Relaxed structures: GeSi5N8

Biaxial strain was applied to GeSi5N8 in the (001) plane. Positive strain is tensile. Indices refer to the conventional cell of the ordered crystal (Pm). On the hexagonal axes of the simpler crystal in which Si and Ge aren't told apart, (001) is of the type {10-10}. The atoms and the rest of the lattice relaxed, so that the only stress is the imposed one.

GeSi5N8 (Pm), +1% biaxial strain in the (001) plane, relaxed in PBEsol (VASP):
{"group": "Pm", "cell": {"a": 7.677, "b": 2.968, "c": 7.691, "beta": 119.39}, "sites": [["Ge", "1a", 0.4054, 0, 0.232], ["N", "1a", 0.0314, 0, 0.335], ["N", "1a", 0.2951, 0, 0.9587], ["N", "1a", 0.6681, 0, 0.6984], ["N", "1a", 0.677, 0, 0.3361], ["N", "1b", 0.3226, 0.5, 0.3041], ["N", "1b", 0.3338, 0.5, 0.6674], ["N", "1b", 0.705, 0.5, 0.03], ["N", "1b", 0.9682, 0.5, 0.67], ["Si", "1a", 0.7729, 0, 0.1734], ["Si", "1a", 0.8271, 0, 0.5944], ["Si", "1b", 0.1718, 0.5, 0.4115], ["Si", "1b", 0.2282, 0.5, 0.8217], ["Si", "1b", 0.5934, 0.5, 0.7675]]}

GeSi5N8 (Pm), +2% biaxial strain in the (001) plane, relaxed in PBEsol (VASP):
{"group": "Pm", "cell": {"a": 7.653, "b": 2.997, "c": 7.667, "beta": 118.51}, "sites": [["Ge", "1a", 0.4063, 0, 0.2318], ["N", "1a", 0.0336, 0, 0.3356], ["N", "1a", 0.2903, 0, 0.9581], ["N", "1a", 0.6663, 0, 0.6979], ["N", "1a", 0.6777, 0, 0.3353], ["N", "1b", 0.3257, 0.5, 0.3057], ["N", "1b", 0.3331, 0.5, 0.6683], ["N", "1b", 0.7081, 0.5, 0.0303], ["N", "1b", 0.966, 0.5, 0.6683], ["Si", "1a", 0.7765, 0, 0.173], ["Si", "1a", 0.8259, 0, 0.5926], ["Si", "1b", 0.1731, 0.5, 0.4133], ["Si", "1b", 0.2246, 0.5, 0.8221], ["Si", "1b", 0.5927, 0.5, 0.7677]]}

GeSi5N8 (Pm), +2% biaxial strain in the (001) plane, other dimensions held, relaxed in PBEsol (VASP):
{"group": "Pm", "cell": {"a": 7.74, "b": 2.997, "c": 7.754, "beta": 119.27}, "sites": [["Ge", "1a", 0.4053, 0, 0.2303], ["N", "1a", 0.0331, 0, 0.3351], ["N", "1a", 0.293, 0, 0.9569], ["N", "1a", 0.6679, 0, 0.6998], ["N", "1a", 0.6772, 0, 0.3363], ["N", "1b", 0.3237, 0.5, 0.3034], ["N", "1b", 0.3336, 0.5, 0.6673], ["N", "1b", 0.7061, 0.5, 0.0315], ["N", "1b", 0.9666, 0.5, 0.6694], ["Si", "1a", 0.7748, 0, 0.175], ["Si", "1a", 0.8256, 0, 0.5944], ["Si", "1b", 0.1735, 0.5, 0.4114], ["Si", "1b", 0.2262, 0.5, 0.8201], ["Si", "1b", 0.5935, 0.5, 0.7692]]}
